Relaxed structures: AlGe

In AlGe, every Al atom was replaced by Zn, Ga or Sn. Each began in the structure of AlGe, and the atoms and the lattice relaxed within its symmetry.

AlGe (Cm), relaxed in r2SCAN (our DFT code):
{"group": "Cm", "cell": {"a": 7.977, "b": 2.998, "c": 7.949, "beta": 118.81}, "sites": [["Al", "2a", 0.0381, 0, 0.4762], ["Al", "2a", 0.4992, 0.5, 0.998], ["Ge", "2a", 0.1805, 0.5, 0.311], ["Ge", "2a", 0.1947, 0, 0.8321]]}

AlGe (Cm), relaxed in PBEsol (our DFT code):
{"group": "Cm", "cell": {"a": 7.976, "b": 2.977, "c": 7.945, "beta": 118.8}, "sites": [["Al", "2a", 0.0412, 0, 0.4764], ["Al", "2a", 0.4964, 0.5, 0.9987], ["Ge", "2a", 0.1836, 0.5, 0.31], ["Ge", "2a", 0.1914, 0, 0.8322]]}

AlGe (Cm), relaxed in optB86b-vdW (VASP):
{"group": "Cm", "cell": {"a": 8.042, "b": 3.028, "c": 8.011, "beta": 118.87}, "sites": [["Al", "2a", 0.0395, 0, 0.4761], ["Al", "2a", 0.4979, 0.5, 0.9983], ["Ge", "2a", 0.1816, 0.5, 0.3103], ["Ge", "2a", 0.1935, 0, 0.8326]]}

AlGe (Cm), relaxed in HSE06 (our DFT code):
{"group": "Cm", "cell": {"a": 7.989, "b": 2.981, "c": 8.007, "beta": 118.71}, "sites": [["Al", "2a", 0.0403, 0, 0.4791], ["Al", "2a", 0.4961, 0.5, 0.9947], ["Ge", "2a", 0.1829, 0.5, 0.3113], ["Ge", "2a", 0.1932, 0, 0.8321]]}

AlGe (Cm), relaxed in HISS (our DFT code):
{"group": "Cm", "cell": {"a": 7.947, "b": 2.966, "c": 7.97, "beta": 118.46}, "sites": [["Al", "2a", 0.0388, 0, 0.4793], ["Al", "2a", 0.4973, 0.5, 0.9948], ["Ge", "2a", 0.1821, 0.5, 0.3116], ["Ge", "2a", 0.1943, 0, 0.8316]]}

ZnGe (Cm), unstable to distortion according to a learned potential, relaxed in r2SCAN (our DFT code):
{"group": "Cm", "cell": {"a": 8.268, "b": 2.695, "c": 8.137, "beta": 120.15}, "sites": [["Ge", "2a", 0.1306, 0.5, 0.3167], ["Ge", "2a", 0.1409, 0.5, 0.829], ["Zn", "2a", 0.442, 0, 0.4757], ["Zn", "2a", 0.4912, 0.5, 0.9959]]}

ZnGe (Cm), unstable to distortion according to a learned potential, relaxed in PBEsol (our DFT code):
{"group": "Cm", "cell": {"a": 8.224, "b": 2.69, "c": 8.095, "beta": 120.37}, "sites": [["Ge", "2a", 0.1254, 0.5, 0.3156], ["Ge", "2a", 0.1453, 0.5, 0.8295], ["Zn", "2a", 0.438, 0, 0.4763], ["Zn", "2a", 0.4961, 0.5, 0.9959]]}

ZnGe (Cm), unstable to distortion according to a learned potential, relaxed in HSE06 (our DFT code):
{"group": "Cm", "cell": {"a": 8.464, "b": 2.668, "c": 8.299, "beta": 120.4}, "sites": [["Ge", "2a", 0.1312, 0.5, 0.3188], ["Ge", "2a", 0.14, 0.5, 0.8293], ["Zn", "2a", 0.4432, 0, 0.4745], ["Zn", "2a", 0.4904, 0.5, 0.9946]]}

ZnGe (Cm), unstable to distortion according to a learned potential, relaxed in HISS (our DFT code):
{"group": "Cm", "cell": {"a": 8.415, "b": 2.653, "c": 8.26, "beta": 120.52}, "sites": [["Ge", "2a", 0.1333, 0.5, 0.3195], ["Ge", "2a", 0.1376, 0.5, 0.8293], ["Zn", "2a", 0.4446, 0, 0.4731], ["Zn", "2a", 0.4893, 0.5, 0.9954]]}

GaGe (Cm), unstable to distortion according to a learned potential, relaxed in r2SCAN (our DFT code):
{"group": "Cm", "cell": {"a": 7.931, "b": 3.043, "c": 7.973, "beta": 119.28}, "sites": [["Ga", "2a", 0.0093, 0, 0.9965], ["Ga", "2a", 0.0284, 0, 0.476], ["Ge", "2a", 0.1703, 0.5, 0.3123], ["Ge", "2a", 0.2045, 0, 0.8325]]}

GaGe (Cm), unstable to distortion according to a learned potential, relaxed in PBEsol (our DFT code):
{"group": "Cm", "cell": {"a": 7.95, "b": 3.013, "c": 7.987, "beta": 119.42}, "sites": [["Ga", "2a", 0.0108, 0, 0.9972], ["Ga", "2a", 0.0276, 0, 0.476], ["Ge", "2a", 0.1697, 0.5, 0.3116], ["Ge", "2a", 0.2045, 0, 0.8325]]}

GaGe (Cm), unstable to distortion according to a learned potential, relaxed in HSE06 (our DFT code):
{"group": "Cm", "cell": {"a": 7.95, "b": 3.045, "c": 8.026, "beta": 119.09}, "sites": [["Ga", "2a", 0.0086, 0, 0.9948], ["Ga", "2a", 0.0284, 0, 0.4774], ["Ge", "2a", 0.1707, 0.5, 0.3126], ["Ge", "2a", 0.2047, 0, 0.8325]]}

GaGe (Cm), unstable to distortion according to a learned potential, relaxed in HISS (our DFT code):
{"group": "Cm", "cell": {"a": 7.876, "b": 3.034, "c": 7.951, "beta": 118.98}, "sites": [["Ga", "2a", 0.0083, 0, 0.9945], ["Ga", "2a", 0.0284, 0, 0.4774], ["Ge", "2a", 0.1709, 0.5, 0.313], ["Ge", "2a", 0.2049, 0, 0.8323]]}

SnGe (Cm), unstable to distortion according to a learned potential, relaxed in r2SCAN (our DFT code):
{"group": "Cm", "cell": {"a": 7.669, "b": 4.027, "c": 7.999, "beta": 117.16}, "sites": [["Ge", "2a", 0.1417, 0.5, 0.3052], ["Ge", "2a", 0.2396, 0, 0.8452], ["Sn", "2a", 0.0346, 0, 0.4676], ["Sn", "2a", 0.4966, 0.5, 0.9993]]}

SnGe (Cm), unstable to distortion according to a learned potential, relaxed in PBEsol (our DFT code):
{"group": "Cm", "cell": {"a": 7.649, "b": 3.999, "c": 7.951, "beta": 117.06}, "sites": [["Ge", "2a", 0.1358, 0.5, 0.3008], ["Ge", "2a", 0.2442, 0, 0.8453], ["Sn", "2a", 0.0034, 0, 0.0035], ["Sn", "2a", 0.0291, 0, 0.4676]]}

SnGe (Cm), unstable to distortion according to a learned potential, relaxed in optB86b-vdW (VASP):
{"group": "Cm", "cell": {"a": 7.738, "b": 4.048, "c": 8.024, "beta": 116.67}, "sites": [["Ge", "2a", 0.1344, 0.5, 0.3012], ["Ge", "2a", 0.2466, 0, 0.8448], ["Sn", "2a", 0.0049, 0, 0.0035], ["Sn", "2a", 0.0265, 0, 0.4679]]}

SnGe (Cm), unstable to distortion according to a learned potential, relaxed in HSE06 (our DFT code):
{"group": "Cm", "cell": {"a": 7.688, "b": 4.01, "c": 8.001, "beta": 117.19}, "sites": [["Ge", "2a", 0.142, 0.5, 0.3046], ["Ge", "2a", 0.2391, 0, 0.845], ["Sn", "2a", 0.0342, 0, 0.468], ["Sn", "2a", 0.4972, 0.5, 0.9997]]}

SnGe (Cm), unstable to distortion according to a learned potential, relaxed in HISS (our DFT code):
{"group": "Cm", "cell": {"a": 7.603, "b": 4.047, "c": 7.913, "beta": 117.22}, "sites": [["Ge", "2a", 0.1438, 0.5, 0.31], ["Ge", "2a", 0.2406, 0, 0.8467], ["Sn", "2a", 0.0365, 0, 0.4664], ["Sn", "2a", 0.4916, 0.5, 0.9942]]}

SnGe (Cm), held on the lattice of AlGe, relaxed in r2SCAN (our DFT code):
{"group": "Cm", "cell": {"a": 7.977, "b": 2.998, "c": 7.949, "beta": 118.8}, "sites": [["Ge", "2a", 0.0463, 0, 0.7808], ["Ge", "2a", 0.2732, 0.5, 0.2786], ["Sn", "2a", 0.1854, 0, 0.5307], ["Sn", "2a", 0.4076, 0.5, 0.0272]]}

SnGe (Cm), held on the lattice of AlGe, relaxed in PBEsol (our DFT code):
{"group": "Cm", "cell": {"a": 7.976, "b": 2.977, "c": 7.945, "beta": 118.8}, "sites": [["Ge", "2a", 0.0461, 0, 0.7806], ["Ge", "2a", 0.274, 0.5, 0.2788], ["Sn", "2a", 0.1845, 0, 0.5308], ["Sn", "2a", 0.4079, 0.5, 0.0271]]}

SnGe (Cm), held on the lattice of AlGe, relaxed in HSE06 (our DFT code):
{"group": "Cm", "cell": {"a": 7.986, "b": 2.98, "c": 8.006, "beta": 118.68}, "sites": [["Ge", "2a", 0.0467, 0, 0.7814], ["Ge", "2a", 0.27, 0.5, 0.2764], ["Sn", "2a", 0.1873, 0, 0.532], ["Sn", "2a", 0.4085, 0.5, 0.0275]]}

SnGe (Cm), held on the lattice of AlGe, relaxed in HISS (our DFT code):
{"group": "Cm", "cell": {"a": 7.948, "b": 2.966, "c": 7.971, "beta": 118.48}, "sites": [["Ge", "2a", 0.0463, 0, 0.7814], ["Ge", "2a", 0.27, 0.5, 0.2762], ["Sn", "2a", 0.1874, 0, 0.5321], ["Sn", "2a", 0.4088, 0.5, 0.0276]]}
